Relaxed structures: GaAl4P4As

Films of GaAl4P4As with (010) faces were cut to different thicknesses. Each has the bulk's composition, and bare surfaces. Indices refer to the conventional cell of the ordered crystal (Cm). The in-plane lattice was held at the bulk's, and all atoms relaxed.

GaAl4P4As (Cm), relaxed in HSE06 (VASP):
{"group": "Cm", "cell": {"a": 12.92, "b": 3.896, "c": 9.543, "beta": 119.51}, "sites": [["Al", "2a", 0.0014, 0, 0.0074], ["Al", "2a", 0.099, 0.5, 0.4013], ["Al", "2a", 0.2989, 0.5, 0.1983], ["Al", "2a", 0.3955, 0, 0.5918], ["As", "2a", 0.0002, 0, 0.7505], ["Ga", "2a", 0.2052, 0, 0.8011], ["P", "2a", 0.1012, 0.5, 0.1541], ["P", "2a", 0.1985, 0, 0.5482], ["P", "2a", 0.3017, 0.5, 0.9517], ["P", "2a", 0.3984, 0, 0.3456]]}

GaAl4P4As (Cm), relaxed in PBEsol (VASP):
{"group": "Cm", "cell": {"a": 12.913, "b": 3.895, "c": 9.536, "beta": 119.53}, "sites": [["Al", "2a", 0.0013, 0, 0.0077], ["Al", "2a", 0.0991, 0.5, 0.4019], ["Al", "2a", 0.2986, 0.5, 0.1977], ["Al", "2a", 0.3955, 0, 0.5915], ["As", "2a", 0.0008, 0, 0.7508], ["Ga", "2a", 0.2055, 0, 0.8012], ["P", "2a", 0.1011, 0.5, 0.1546], ["P", "2a", 0.1986, 0, 0.549], ["P", "2a", 0.3012, 0.5, 0.9507], ["P", "2a", 0.3981, 0, 0.3449]]}

The (010) surface of GaAl4P4As (Cm), 3.9 Å film, relaxed in HSE06 (VASP):
20
Lattice="11.6841 -0.0022 0 -2.5938 9.1834 0 0 0 14.9474" pbc="T T F"
As 4.989 2.364 6.154
P 6.299 6.062 6.35
P 1.078 7.853 6.349
P 10.185 0.536 6.371
P -0.216 4.209 6.367
Ga 3.421 0.825 7.177
Al 9.955 2.678 7.236
Al 4.75 4.546 7.179
Al 6.066 8.197 7.233
Al -0.427 6.339 7.263
Al 6.712 1.746 7.684
Al 1.521 3.607 7.714
Al 2.816 7.271 7.711
Ga 7.966 5.416 7.77
Al -2.389 9.139 7.769
P 1.754 1.472 8.598
P 8.217 3.26 8.598
P 3.046 5.129 8.576
P 4.329 8.8 8.58
As 9.534 6.955 8.794

The (010) surface of GaAl4P4As (Cm), 3.9 Å film, relaxed in PBEsol (VASP):
20
Lattice="11.6743 0 0 -2.5899 9.1776 0 0 0 14.9474" pbc="T T F"
As 4.968 2.362 6.145
P 10.165 0.541 6.339
P -0.213 4.211 6.335
P 6.285 6.059 6.339
P 1.077 7.858 6.343
Ga 3.42 0.822 7.201
Al 9.96 2.679 7.243
Al 4.75 4.539 7.212
Al -0.415 6.331 7.28
Al 6.072 8.192 7.256
Al 6.717 1.742 7.668
Al 1.53 3.603 7.692
Ga 7.962 5.411 7.747
Al 2.828 7.268 7.704
Al -2.382 9.127 7.736
P 1.743 1.47 8.609
P 8.209 3.269 8.605
P 3.033 5.13 8.609
P 4.329 8.8 8.612
As 9.51 6.951 8.802

The (010) surface of GaAl4P4As (Cm), 3.9 Å film, relaxed in r2SCAN (VASP):
20
Lattice="11.6797 -0.0018 0 -2.5925 9.1815 0 0 0 14.9474" pbc="T T F"
As 4.987 2.363 6.155
P 10.18 0.535 6.376
P -0.217 4.209 6.369
P 6.299 6.06 6.361
P 1.078 7.854 6.356
Ga 3.422 0.827 7.173
Al 9.951 2.678 7.231
Al 4.749 4.542 7.179
Al 6.063 8.196 7.234
Al -0.429 6.339 7.259
Al 6.707 1.747 7.688
Al 1.52 3.606 7.713
Al 2.815 7.27 7.716
Ga 7.966 5.417 7.774
Al -2.387 9.134 7.768
P 1.755 1.47 8.586
P 8.214 3.262 8.591
P 3.044 5.127 8.571
P 4.327 8.799 8.578
As 9.531 6.953 8.793

The (010) surface of GaAl4P4As (Cm), 5.8 Å film, relaxed in HSE06 (VASP):
30
Lattice="11.6841 -0.0022 0 -2.5938 9.1834 0 0 0 16.8948" pbc="T T F"
As 5.218 2.287 6.225
P 10.35 0.49 6.343
P 0.015 4.101 6.344
P 6.463 5.998 6.32
P 1.323 7.783 6.341
Al -0.4 6.319 6.849
Ga 3.415 0.807 6.857
Al 9.928 2.702 6.874
Al 4.722 4.569 6.853
Al 6.035 8.211 6.868
Al 11.444 0.137 8.447
P 1.771 1.43 8.447
Al 6.315 1.898 8.447
P 8.262 3.282 8.447
Al 1.113 3.726 8.447
P 3.074 5.112 8.447
Ga 7.52 5.566 8.447
As 9.558 6.956 8.447
Al 2.408 7.408 8.447
P 4.38 8.777 8.447
Ga 3.415 0.807 10.037
Al 9.928 2.702 10.021
Al 4.722 4.569 10.042
Al -0.4 6.319 10.046
Al 6.035 8.211 10.027
P 10.35 0.49 10.552
P 0.015 4.101 10.551
P 6.463 5.998 10.575
P 1.323 7.783 10.554
As 5.218 2.287 10.67

The (010) surface of GaAl4P4As (Cm), 5.8 Å film, relaxed in PBEsol (VASP):
30
Lattice="11.6743 0 0 -2.5899 9.1776 0 0 0 16.8948" pbc="T T F"
As 5.216 2.276 6.209
P 10.352 0.491 6.324
P 0.029 4.092 6.327
P 6.478 5.986 6.308
P 1.331 7.785 6.326
Ga 3.414 0.805 6.874
Al 9.923 2.704 6.888
Al 4.726 4.565 6.867
Al -0.389 6.313 6.865
Al 6.041 8.203 6.88
Al 11.413 0.152 8.447
P 1.764 1.43 8.447
Al 6.289 1.902 8.447
P 8.238 3.291 8.447
Al 1.097 3.729 8.447
P 3.059 5.118 8.447
Ga 7.491 5.569 8.447
As 9.532 6.957 8.447
Al 2.39 7.416 8.447
P 4.371 8.776 8.447
Ga 3.414 0.805 10.021
Al 9.923 2.704 10.007
Al 4.726 4.565 10.028
Al -0.389 6.313 10.03
Al 6.041 8.203 10.015
P 10.352 0.491 10.571
P 0.029 4.092 10.568
P 6.478 5.986 10.587
P 1.331 7.785 10.569
As 5.216 2.276 10.686

The (010) surface of GaAl4P4As (Cm), 5.8 Å film, relaxed in r2SCAN (VASP):
30
Lattice="11.6797 -0.0018 0 -2.5925 9.1815 0 0 0 16.8948" pbc="T T F"
As 5.213 2.282 6.225
P 10.343 0.493 6.345
P 0.014 4.103 6.347
P 6.462 5.995 6.323
P 1.321 7.784 6.344
Al 4.721 4.566 6.847
Al -0.401 6.32 6.844
Ga 3.413 0.806 6.858
Al 9.922 2.705 6.869
Al 6.034 8.209 6.862
Al 11.44 0.137 8.447
P 1.772 1.429 8.447
Al 6.314 1.895 8.447
P 8.259 3.283 8.447
Al 1.116 3.726 8.447
P 3.078 5.111 8.447
Ga 7.518 5.565 8.447
As 9.554 6.955 8.447
Al 2.412 7.407 8.447
P 4.383 8.774 8.447
Ga 3.413 0.806 10.036
Al 9.922 2.705 10.026
Al 4.721 4.566 10.048
Al 6.034 8.209 10.033
Al -0.401 6.32 10.051
P 10.343 0.493 10.55
P 0.014 4.103 10.548
P 6.462 5.995 10.572
P 1.321 7.784 10.551
As 5.213 2.282 10.67

The (010) surface of GaAl4P4As (Cm), 7.8 Å film, relaxed in HSE06 (VASP):
40
Lattice="11.6841 -0.0022 0 -2.5938 9.1834 0 0 0 18.8423" pbc="T T F"
As 5.205 2.291 6.191
P 10.347 0.481 6.324
P 0.028 4.104 6.321
P 6.473 5.984 6.325
P 1.325 7.796 6.337
Al -0.344 6.303 6.941
Ga 3.459 0.804 6.96
Al 9.996 2.68 6.968
Al 4.777 4.544 6.97
Al 6.096 8.178 6.983
Al 11.527 0.099 8.32
Al 6.406 1.858 8.296
Al 1.186 3.717 8.336
Ga 7.618 5.519 8.343
Al 2.476 7.396 8.351
P 1.809 1.423 8.488
P 8.326 3.248 8.487
P 3.118 5.107 8.507
As 9.62 6.934 8.493
P 4.435 8.752 8.508
P 10.257 0.515 10.335
As 5.074 2.343 10.349
P -0.11 4.161 10.334
P 6.354 6.014 10.354
P 1.187 7.84 10.355
Ga 3.073 0.928 10.499
Al 9.615 2.803 10.491
Al 4.388 4.692 10.522
Al -0.733 6.45 10.546
Al 5.731 8.307 10.507
Al 6.795 1.71 11.902
Al 1.551 3.587 11.859
Ga 8.004 5.394 11.882
Al 2.857 7.273 11.874
Al -2.362 9.137 11.872
P 1.928 1.393 12.517
P 8.464 3.203 12.505
P 3.208 5.074 12.518
P 4.573 8.695 12.521
As -1.933 6.884 12.651

The (010) surface of GaAl4P4As (Cm), 7.8 Å film, relaxed in PBEsol (VASP):
40
Lattice="11.6743 0 0 -2.5899 9.1776 0 0 0 18.8423" pbc="T T F"
As 5.199 2.283 6.174
P 10.342 0.483 6.303
P 0.042 4.097 6.301
P 6.486 5.973 6.32
P 1.33 7.799 6.324
Ga 3.462 0.801 6.979
Al 9.999 2.681 6.988
Al 4.786 4.537 6.997
Al -0.33 6.294 6.963
Al 6.106 8.168 7.007
Al 11.506 0.109 8.312
Al 6.391 1.859 8.291
Al 1.18 3.716 8.331
Ga 7.602 5.517 8.347
Al 2.463 7.4 8.351
P 1.806 1.422 8.493
P 8.308 3.254 8.491
P 3.107 5.112 8.516
As 9.6 6.933 8.499
P 4.426 8.749 8.518
P 10.239 0.523 10.326
As 5.057 2.344 10.344
P -0.116 4.16 10.324
P 6.349 6.011 10.349
P 1.176 7.843 10.351
Ga 3.06 0.928 10.495
Al 9.595 2.811 10.491
Al 4.374 4.698 10.53
Al 5.722 8.305 10.511
Al -0.742 6.448 10.551
Al 1.564 3.579 11.835
Al -2.346 9.126 11.845
Al 6.803 1.705 11.879
Ga 8.004 5.39 11.863
Al 2.866 7.27 11.854
P 1.944 1.385 12.522
P 8.462 3.21 12.519
P 3.21 5.072 12.539
P 4.584 8.685 12.541
As -1.933 6.872 12.668

The (010) surface of GaAl4P4As (Cm), 7.8 Å film, relaxed in r2SCAN (VASP):
40
Lattice="11.6797 -0.0018 0 -2.5925 9.1815 0 0 0 18.8423" pbc="T T F"
As 5.203 2.286 6.195
P 10.34 0.484 6.328
P 0.027 4.105 6.323
P 6.475 5.981 6.333
P 1.324 7.796 6.342
Al -0.348 6.303 6.928
Ga 3.457 0.802 6.957
Al 9.988 2.684 6.957
Al 4.774 4.542 6.96
Al 6.092 8.176 6.974
Al 11.522 0.1 8.321
Al 6.405 1.857 8.301
Al 1.187 3.716 8.335
Ga 7.616 5.519 8.35
Al 2.476 7.395 8.354
P 1.81 1.422 8.482
P 8.324 3.249 8.483
P 3.119 5.106 8.501
As 9.616 6.933 8.486
P 4.437 8.749 8.505
P 10.255 0.515 10.341
P -0.107 4.159 10.337
As 5.073 2.343 10.357
P 6.354 6.012 10.36
P 1.188 7.841 10.36
Ga 3.072 0.929 10.492
Al 9.612 2.803 10.488
Al 4.386 4.691 10.521
Al -0.731 6.449 10.541
Al 5.731 8.306 10.507
Al 6.788 1.712 11.914
Al 1.549 3.586 11.868
Ga 8.001 5.392 11.886
Al 2.852 7.275 11.886
Al -2.362 9.134 11.882
P 1.932 1.391 12.509
P 8.46 3.204 12.5
P 3.204 5.075 12.514
P 4.571 8.694 12.519
As -1.934 6.878 12.647
